Relaxed structures: Y6In2N

Films of Y6In2N with (111) faces were cut to different thicknesses. Each has the bulk's composition, and bare surfaces. Indices refer to the conventional cell of the ordered crystal (Fm-3m). The in-plane lattice was held at the bulk's, and all atoms relaxed.

Y6In2N (Fm-3m), relaxed in r2SCAN+D3(BJ)-ATM:
{"group": "Fm-3m", "cell": {"a": 9.676}, "sites": [["In", "8c", 0.25, 0.25, 0.25], ["N", "4a", 0, 0, 0], ["Y", "24e", 0, 0, 0.2441]]}

The (111) surface of Y6In2N (Fm-3m), 5.5 Å film, relaxed in r2SCAN:
9
Lattice="6.87 0 0 -3.435 5.9496 0 0 0 15.7687" pbc="T T F"
Y 3.435 0.078 6.434
Y 1.785 2.936 6.434
Y 5.085 2.936 6.434
In 0 0 6.703
N 3.435 1.983 7.884
In 0 3.966 9.066
Y 1.785 1.031 9.334
Y 5.085 1.031 9.334
Y 3.435 3.888 9.334

The (111) surface of Y6In2N (Fm-3m), 5.5 Å film, relaxed in PBEsol:
9
Lattice="6.7811 0 0 -3.3906 5.8726 0 0 0 15.7687" pbc="T T F"
Y 3.391 0.079 6.454
Y 1.764 2.897 6.454
Y 5.018 2.897 6.454
In 0 0 6.721
N 3.391 1.958 7.884
In 0 3.915 9.048
Y 1.764 1.018 9.315
Y 5.018 1.018 9.315
Y 3.391 3.836 9.315

The (111) surface of Y6In2N (Fm-3m), 5.5 Å film, relaxed in r2SCAN+D3(BJ)-ATM:
9
Lattice="6.8418 0 0 -3.4209 5.9252 0 0 0 15.7687" pbc="T T F"
Y 3.421 0.075 6.433
Y 1.775 2.925 6.433
Y 5.066 2.925 6.433
In 0 0 6.7
N 3.421 1.975 7.884
In 0 3.95 9.069
Y 1.775 1.025 9.335
Y 5.066 1.025 9.335
Y 3.421 3.875 9.335

The (111) surface of Y6In2N (Fm-3m), 11.1 Å film, relaxed in r2SCAN:
18
Lattice="6.87 0 0 -3.435 5.9496 0 0 0 21.306" pbc="T T F"
Y 3.435 0.064 6.377
Y 1.773 2.943 6.377
Y 5.097 2.943 6.377
In 0 0 6.595
N 3.435 1.983 7.875
Y 1.762 1.018 9.202
Y 5.108 1.018 9.202
Y 3.435 3.914 9.202
In 0 3.966 9.197
Y 0 2.035 12.104
In 3.435 1.983 12.109
Y -1.673 4.932 12.104
Y 1.673 4.932 12.104
N 0 3.966 13.431
In 0 0 14.711
Y -1.662 3.007 14.929
Y 1.662 3.007 14.929
Y 0 5.885 14.929

The (111) surface of Y6In2N (Fm-3m), 11.1 Å film, relaxed in PBEsol:
18
Lattice="6.7811 0 0 -3.3906 5.8726 0 0 0 21.306" pbc="T T F"
Y 3.391 0.065 6.462
Y 1.752 2.904 6.462
Y 5.029 2.904 6.462
In 0 0 6.631
N 3.391 1.958 7.898
Y 1.737 1.003 9.234
Y 5.044 1.003 9.234
In 0 3.915 9.214
Y 3.391 3.867 9.234
Y 0 2.006 12.072
In 3.391 1.958 12.092
Y -1.653 4.87 12.072
Y 1.653 4.87 12.072
N 0 3.915 13.408
In 0 0 14.675
Y -1.639 2.969 14.844
Y 1.639 2.969 14.844
Y 0 5.807 14.844

The (111) surface of Y6In2N (Fm-3m), 11.1 Å film, relaxed in r2SCAN+D3(BJ)-ATM:
18
Lattice="6.8418 0 0 -3.4209 5.9252 0 0 0 21.306" pbc="T T F"
Y 3.421 0.062 6.386
Y 1.764 2.932 6.386
Y 5.078 2.932 6.386
In 0 0 6.602
N 3.421 1.975 7.879
Y 1.753 1.012 9.209
Y 5.088 1.012 9.209
Y 3.421 3.901 9.209
In 0 3.95 9.204
Y 0 2.025 12.097
In 3.421 1.975 12.102
Y -1.668 4.913 12.097
Y 1.668 4.913 12.097
N 0 3.95 13.427
In 0 0 14.704
Y -1.657 2.993 14.92
Y 1.657 2.993 14.92
Y 0 5.864 14.92

The (111) surface of Y6In2N (Fm-3m), 16.6 Å film, relaxed in r2SCAN:
27
Lattice="6.87 0 0 -3.435 5.9496 0 0 0 26.8434" pbc="T T F"
Y 3.435 0.064 6.348
Y 1.773 2.943 6.348
Y 5.097 2.943 6.348
In 0 0 6.563
N 3.435 1.983 7.839
Y 1.762 1.017 9.174
Y 5.108 1.017 9.174
Y 3.435 3.915 9.174
In 0 3.966 9.168
In 3.435 1.983 12.018
Y 0 2.033 12.059
Y -1.675 4.933 12.059
Y 1.675 4.933 12.059
N 0 3.966 13.422
In 0 0 14.825
Y -1.675 3 14.784
Y 1.675 3 14.784
Y 0 5.9 14.784
Y 1.673 0.966 17.669
Y 5.197 0.966 17.669
In 0 3.966 17.675
Y 3.435 4.018 17.669
N 0 0 19.004
In 3.435 1.983 20.28
Y 0 1.919 20.496
Y -1.773 4.99 20.496
Y 1.773 4.99 20.496

The (111) surface of Y6In2N (Fm-3m), 16.6 Å film, relaxed in PBEsol:
27
Lattice="6.7811 0 0 -3.3906 5.8726 0 0 0 26.8434" pbc="T T F"
Y 3.391 0.065 6.467
Y 1.751 2.904 6.467
Y 5.03 2.904 6.467
In 0 0 6.635
N 3.391 1.958 7.9
Y 1.737 1.003 9.242
Y 5.044 1.003 9.242
In 0 3.915 9.22
Y 3.391 3.866 9.242
In 3.391 1.958 12.036
Y 0 2.002 12.075
Y -1.656 4.871 12.075
Y 1.656 4.871 12.075
N 0 3.915 13.422
In 0 0 14.807
Y -1.656 2.959 14.768
Y 1.656 2.959 14.768
Y 0 5.828 14.768
Y 1.653 0.954 17.601
Y 5.128 0.954 17.601
In 0 3.915 17.623
Y 3.391 3.964 17.601
N 0 0 18.943
In 3.391 1.958 20.208
Y 0 1.893 20.376
Y -1.751 4.926 20.376
Y 1.751 4.926 20.376

The (111) surface of Y6In2N (Fm-3m), 16.6 Å film, relaxed in r2SCAN+D3(BJ)-ATM:
27
Lattice="6.8418 0 0 -3.4209 5.9252 0 0 0 26.8434" pbc="T T F"
Y 3.421 0.061 6.368
Y 1.764 2.932 6.368
Y 5.078 2.932 6.368
In 0 0 6.581
N 3.421 1.975 7.854
Y 1.753 1.012 9.192
Y 5.089 1.012 9.192
Y 3.421 3.901 9.192
In 0 3.95 9.184
In 3.421 1.975 12.024
Y 0 2.021 12.062
Y -1.67 4.914 12.062
Y 1.67 4.914 12.062
N 0 3.95 13.422
In 0 0 14.819
Y -1.67 2.986 14.782
Y 1.67 2.986 14.782
Y 0 5.879 14.782
Y 1.668 0.963 17.652
Y 5.174 0.963 17.652
In 0 3.95 17.659
Y 3.421 3.999 17.652
N 0 0 18.989
In 3.421 1.975 20.263
Y 0 1.914 20.475
Y -1.764 4.968 20.475
Y 1.764 4.968 20.475

The (111) surface of Y6In2N (Fm-3m), 22.1 Å film, relaxed in r2SCAN:
36
Lattice="6.87 0 0 -3.435 5.9496 0 0 0 32.3807" pbc="T T F"
Y 3.435 0.065 6.311
Y 1.773 2.942 6.311
Y 5.097 2.942 6.311
In 0 0 6.528
N 3.435 1.983 7.803
Y 1.763 1.018 9.138
Y 5.107 1.018 9.138
Y 3.435 3.914 9.138
In 0 3.966 9.132
Y 0 2.032 12.024
In 3.435 1.983 11.985
Y -1.675 4.933 12.024
Y 1.675 4.933 12.024
N 0 3.966 13.384
In 0 0 14.79
Y -1.675 2.999 14.754
Y 1.675 2.999 14.754
Y 0 5.901 14.754
Y 1.675 0.967 17.627
Y 5.195 0.967 17.627
In 0 3.966 17.59
Y 3.435 4.015 17.627
N 0 0 18.996
Y 0 1.934 20.356
In 3.435 1.983 20.396
Y -1.76 4.983 20.356
Y 1.76 4.983 20.356
In 0 0 23.249
Y 3.435 0.052 23.243
Y 1.763 2.949 23.243
Y 5.107 2.949 23.243
N 3.435 1.983 24.578
In 0 3.966 25.853
Y 1.773 1.024 26.07
Y 5.097 1.024 26.07
Y 3.435 3.902 26.07

The (111) surface of Y6In2N (Fm-3m), 22.1 Å film, relaxed in PBEsol:
36
Lattice="6.7811 0 0 -3.3906 5.8726 0 0 0 32.3807" pbc="T T F"
Y 3.391 0.065 6.467
Y 1.752 2.904 6.467
Y 5.03 2.904 6.467
In 0 0 6.637
N 3.391 1.958 7.902
Y 1.738 1.003 9.243
Y 5.043 1.003 9.243
In 0 3.915 9.221
Y 3.391 3.866 9.243
In 3.391 1.958 12.04
Y 0 2.002 12.076
Y -1.657 4.872 12.076
Y 1.657 4.872 12.076
N 0 3.915 13.422
In 0 0 14.809
Y -1.656 2.959 14.775
Y 1.656 2.959 14.775
Y 0 5.828 14.775
Y 1.656 0.956 17.606
Y 5.125 0.956 17.606
In 0 3.915 17.572
Y 3.391 3.96 17.606
N 0 0 18.959
Y 0 1.913 20.304
In 3.391 1.958 20.34
Y -1.734 4.916 20.304
Y 1.734 4.916 20.304
Y 3.391 0.049 23.138
Y 1.738 2.912 23.138
Y 5.043 2.912 23.138
In 0 0 23.16
N 3.391 1.958 24.478
In 0 3.915 25.743
Y 1.752 1.011 25.913
Y 5.03 1.011 25.913
Y 3.391 3.85 25.913

The (111) surface of Y6In2N (Fm-3m), 22.1 Å film, relaxed in r2SCAN+D3(BJ)-ATM:
36
Lattice="6.8418 0 0 -3.4209 5.9252 0 0 0 32.3807" pbc="T T F"
Y 3.421 0.062 6.343
Y 1.764 2.932 6.343
Y 5.078 2.932 6.343
In 0 0 6.557
N 3.421 1.975 7.829
Y 1.753 1.012 9.167
Y 5.088 1.012 9.167
Y 3.421 3.9 9.167
In 0 3.95 9.159
Y 0 2.021 12.038
In 3.421 1.975 12.001
Y -1.67 4.915 12.038
Y 1.67 4.915 12.038
N 0 3.95 13.396
In 0 0 14.795
Y -1.671 2.986 14.762
Y 1.671 2.986 14.762
Y 0 5.879 14.762
Y 1.671 0.965 17.619
Y 5.171 0.965 17.619
In 0 3.95 17.586
Y 3.421 3.996 17.619
N 0 0 18.985
Y 0 1.929 20.343
Y -1.75 4.961 20.343
Y 1.75 4.961 20.343
In 3.421 1.975 20.38
In 0 0 23.221
Y 3.421 0.05 23.214
Y 1.753 2.938 23.214
Y 5.088 2.938 23.214
N 3.421 1.975 24.551
In 0 3.95 25.824
Y 1.764 1.018 26.038
Y 5.078 1.018 26.038
Y 3.421 3.888 26.038
